Relaxed structures: PdCoO2

In PdCoO2, one Co atom in 7 was replaced by Ti or Cd. All runs used one cell of 28 atoms, in which the atoms and the lattice relaxed.

Ti substituting for Co in PdCoO2 (R-3m), 1 in 7, relaxed in r2SCAN (VASP):
{"group": "R-3", "cell": {"a": 7.524, "c": 17.972}, "sites": [["Co", "18f", 0.046, 0.2357, 0.6664], ["O", "6c", 0, 0, 0.3876], ["O", "18f", 0.0474, 0.2373, 0.28], ["O", "18f", 0.0482, 0.2432, 0.0564], ["Pd", "3b", 0, 0, 0.5], ["Pd", "18f", 0.048, 0.2406, 0.1685], ["Ti", "3a", 0, 0, 0]]}

Ti substituting for Co in PdCoO2 (R-3m), 1 in 7, relaxed in PBEsol (VASP):
{"group": "R-3", "cell": {"a": 7.46, "c": 17.875}, "sites": [["Co", "18f", 0.0468, 0.81, 0.6663], ["O", "6c", 0, 0, 0.3878], ["O", "18f", 0.0475, 0.8102, 0.28], ["O", "18f", 0.0483, 0.8041, 0.0575], ["Pd", "3b", 0, 0, 0.5], ["Pd", "18f", 0.0479, 0.8069, 0.1689], ["Ti", "3a", 0, 0, 0]]}

Cd substituting for Co in PdCoO2 (R-3m), 1 in 7, relaxed in r2SCAN (VASP):
{"group": "R-3", "cell": {"a": 7.652, "c": 17.853}, "sites": [["Cd", "3a", 0, 0, 0], ["Co", "18f", 0.0424, 0.8114, 0.6665], ["O", "6c", 0, 0, 0.3876], ["O", "18f", 0.0456, 0.8089, 0.2798], ["O", "18f", 0.0534, 0.7821, 0.0579], ["Pd", "3b", 0, 0, 0.5], ["Pd", "18f", 0.0471, 0.7956, 0.1681]]}

Cd substituting for Co in PdCoO2 (R-3m), 1 in 7, relaxed in PBEsol (VASP):
{"group": "R-3", "cell": {"a": 7.608, "c": 17.728}, "sites": [["Cd", "3a", 0, 0, 0], ["Co", "18f", 0.0423, 0.2307, 0.6665], ["O", "6c", 0, 0, 0.3875], ["O", "18f", 0.0461, 0.2369, 0.2798], ["O", "18f", 0.0537, 0.2722, 0.0579], ["Pd", "3b", 0, 0, 0.5], ["Pd", "18f", 0.0475, 0.2511, 0.1682]]}
